Relaxed structures: MgSiAs2

In MgSiAs2, one Mg atom in 10 was replaced by Mo, Cd or Te. All runs used one cell of 40 atoms, in which the atoms and the lattice relaxed.

Mo substituting for Mg in MgSiAs2 (I-42d), 1 in 10, relaxed in HSE06:
{"group": "I-4", "cell": {"a": 13.108, "c": 10.857}, "sites": [["As", "8g", 0.0352, 0.6427, 0.6249], ["As", "8g", 0.0388, 0.156, 0.3807], ["As", "8g", 0.0575, 0.137, 0.8784], ["As", "8g", 0.0682, 0.6557, 0.1259], ["As", "8g", 0.2371, 0.2431, 0.6277], ["Mg", "2c", 0, 0.5, 0.25], ["Mg", "8g", 0.0973, 0.8012, 0.7485], ["Mg", "8g", 0.0984, 0.3022, 0.0028], ["Mo", "2b", 0, 0, 0.5], ["Si", "2a", 0, 0, 0], ["Si", "2d", 0, 0.5, 0.75], ["Si", "8g", 0.1005, 0.297, 0.5026], ["Si", "8g", 0.1013, 0.8009, 0.248]]}

Mo substituting for Mg in MgSiAs2 (I-42d), 1 in 10, relaxed in PBEsol:
{"group": "I-4", "cell": {"a": 13.08, "c": 10.858}, "sites": [["As", "8g", 0.0361, 0.8573, 0.8751], ["As", "8g", 0.0377, 0.3461, 0.6329], ["As", "8g", 0.0573, 0.3621, 0.1296], ["As", "8g", 0.0692, 0.8452, 0.3761], ["As", "8g", 0.238, 0.2566, 0.8793], ["Mg", "2b", 0, 0, 0.5], ["Mg", "8g", 0.0963, 0.6979, 0.9974], ["Mg", "8g", 0.0978, 0.1971, 0.2544], ["Mo", "2d", 0, 0.5, 0.75], ["Si", "2a", 0, 0, 0], ["Si", "2c", 0, 0.5, 0.25], ["Si", "8g", 0.1006, 0.2035, 0.7544], ["Si", "8g", 0.1015, 0.6989, 0.4967]]}

Mo substituting for Mg in MgSiAs2 (I-42d), 1 in 10, relaxed in r2SCAN:
{"group": "I-4", "cell": {"a": 13.091, "c": 10.885}, "sites": [["As", "8g", 0.0358, 0.1428, 0.3751], ["As", "8g", 0.0391, 0.6551, 0.131], ["As", "8g", 0.0573, 0.6375, 0.6288], ["As", "8g", 0.0683, 0.1553, 0.8758], ["As", "8g", 0.2374, 0.7432, 0.3782], ["Mg", "2a", 0, 0, 0], ["Mg", "8g", 0.097, 0.3012, 0.4986], ["Mg", "8g", 0.0983, 0.8023, 0.7533], ["Mo", "2c", 0, 0.5, 0.25], ["Si", "2b", 0, 0, 0.5], ["Si", "2d", 0, 0.5, 0.75], ["Si", "8g", 0.1004, 0.7971, 0.2535], ["Si", "8g", 0.1014, 0.3009, 0.9973]]}

Cd substituting for Mg in MgSiAs2 (I-42d), 1 in 10, relaxed in HSE06:
{"group": "I-4", "cell": {"a": 13.236, "c": 10.717}, "sites": [["As", "8g", 0.0356, 0.1424, 0.1251], ["As", "8g", 0.0439, 0.6659, 0.3788], ["As", "8g", 0.0576, 0.6353, 0.8741], ["As", "8g", 0.0653, 0.1573, 0.6251], ["As", "8g", 0.2342, 0.742, 0.1256], ["Cd", "2c", 0, 0.5, 0.25], ["Mg", "2b", 0, 0, 0.5], ["Mg", "8g", 0.0997, 0.2988, 0.998], ["Mg", "8g", 0.1001, 0.7999, 0.749], ["Si", "2a", 0, 0, 0], ["Si", "2d", 0, 0.5, 0.75], ["Si", "8g", 0.0992, 0.7998, 0.2502], ["Si", "8g", 0.1003, 0.3002, 0.5008]]}

Cd substituting for Mg in MgSiAs2 (I-42d), 1 in 10, relaxed in PBEsol:
{"group": "I-4", "cell": {"a": 13.243, "c": 10.643}, "sites": [["As", "8g", 0.0359, 0.1425, 0.1253], ["As", "8g", 0.044, 0.6645, 0.3786], ["As", "8g", 0.0573, 0.6358, 0.8738], ["As", "8g", 0.0655, 0.1571, 0.6247], ["As", "8g", 0.2344, 0.7421, 0.1257], ["Cd", "2c", 0, 0.5, 0.25], ["Mg", "2b", 0, 0, 0.5], ["Mg", "8g", 0.0997, 0.2986, 0.9979], ["Mg", "8g", 0.0998, 0.8002, 0.7484], ["Si", "2a", 0, 0, 0], ["Si", "2d", 0, 0.5, 0.75], ["Si", "8g", 0.0991, 0.7993, 0.2504], ["Si", "8g", 0.1004, 0.3005, 0.5008]]}

Cd substituting for Mg in MgSiAs2 (I-42d), 1 in 10, relaxed in r2SCAN:
{"group": "I-4", "cell": {"a": 13.227, "c": 10.72}, "sites": [["As", "8g", 0.0358, 0.1426, 0.125], ["As", "8g", 0.0441, 0.6657, 0.3786], ["As", "8g", 0.0574, 0.6355, 0.8743], ["As", "8g", 0.0649, 0.1572, 0.6252], ["As", "8g", 0.2346, 0.7422, 0.1256], ["Cd", "2c", 0, 0.5, 0.25], ["Mg", "2b", 0, 0, 0.5], ["Mg", "8g", 0.0997, 0.2989, 0.9982], ["Mg", "8g", 0.1001, 0.7999, 0.7492], ["Si", "2a", 0, 0, 0], ["Si", "2d", 0, 0.5, 0.75], ["Si", "8g", 0.0993, 0.7999, 0.2501], ["Si", "8g", 0.1003, 0.3002, 0.5007]]}
